Relaxed structures: SrCoNO2

In SrCoNO2, every N atom was replaced by C, P or As. Each began in the structure of SrCoNO2, and the atoms and the lattice relaxed within its symmetry.

SrCoCO2 (P4/mmm), spin-polarized, unstable to distortion according to a learned potential, relaxed in PBEsol (Quantum ESPRESSO):
{"group": "P4/mmm", "cell": {"a": 4.016, "c": 3.508}, "sites": [["C", "1b", 0, 0, 0.5], ["Co", "1a", 0, 0, 0], ["O", "2f", 0, 0.5, 0], ["Sr", "1d", 0.5, 0.5, 0.5]]}
